Magnetic moments of Ho3Mn2Si3 (Cmcm)

The starting structure is that of Tb3Ru2Ge3 (Cmcm), with Tb replaced by Ho, Ru replaced by Mn, and Ge replaced by Si.

Method
VASP relaxed the atoms and the lattice in PBE, with PBE PAW potentials (Si, Mn_pv, Ho_3), a 520 eV cutoff, Gaussian smearing of 0.1 eV and 7×7×2 k-points along the computed cell's own vectors. The spins are collinear and spin–orbit coupling is left out, so no moment has an orbital part. An atom's moment is the part within a sphere round it, so the atoms' moments needn't add up to the cell's. In a test, such moments on V to Ni lay typically 0.2 to 0.4 μB from measured ordered moments. In a test, a search of spin orders like the one below ended with antiparallel spins for three in four known antiferromagnets, and with parallel ones for seven in eight ferromagnets.

Computing times, on virtual CPUs of a shared Intel Xeon server
Method | k-points | Work | Runs | Total CPU time
PBE (VASP) | 7×7×2 | 1 cell of 16 atoms, relaxed | 8 | 8 h
A total includes any relaxation, mostly from another method's geometry, and further runs for band edges, spin states, other properties or references, whose cells and meshes can differ.

The 4f electrons of Ho are frozen in the core, as in Ho³⁺, so no computed moment includes theirs. By Hund's rules the free ion has 10 μB, from spin and orbit together, and a crystal's field can lower that. The PBE formation energy is against the pure elements, each relaxed by the same method, and has no fitted corrections. In a test on known compounds, such values lay typically 0.05 eV per atom from measured enthalpies, and over 0.18 in one case of ten. It doesn't show whether the crystal is stable against other compounds.

Results
Net spin moment of the 16-atom cell, without the 4f electrons of Ho: PBE gives 0.00 μB
Formation energy: PBE gives −0.635 eV/atom
Volume: PBE gives 18.94 Å³ per atom

In PBE the state given has antiparallel spins that cancel, and no gap or one of under 0.1 eV. Its spins started with sizes of 4 μB on Mn. The crystal was first relaxed from a start with parallel spins, and two other patterns of signs were then tried at that geometry. The lower lay 31 meV per atom of Mn below the first state, so it was relaxed in its turn and is the one given. The first had parallel spins, with a net moment of 8.27 μB for this cell. An order that wasn't tried may lie lower. The relaxation kept the symmetry of the atoms and their starting spins. Any distortions of under 0.02 Å were then averaged out.

Structure
The crystal is orthorhombic (Cmcm). Its 16-atom cell in POSCAR format:
Ho3Mn2Si3
1.0
2.0656 -5.3465 0
2.0656 5.3465 0
0 0 13.7194
Si Mn Ho
6 4 6
Direct
0.612 0.388 0.9616
0.388 0.612 0.0384
0.612 0.388 0.5384
0.388 0.612 0.4616
0.3303 0.6697 0.75
0.6697 0.3303 0.25
0.7833 0.2167 0.4181
0.2167 0.7833 0.5819
0.7833 0.2167 0.0819
0.2167 0.7833 0.9181
0.9252 0.0748 0.8851
0.0748 0.9252 0.1149
0.9252 0.0748 0.6149
0.0748 0.9252 0.3851
0.6397 0.3603 0.75
0.3603 0.6397 0.25

Spin moments in μB, without the 4f electrons of Ho, in the same order of atoms:
PBE: 0.00 0.00 0.00 0.00 0.00 0.00 2.69 −2.69 −2.69 2.69 −0.05 0.05 0.05 −0.05 0.00 0.00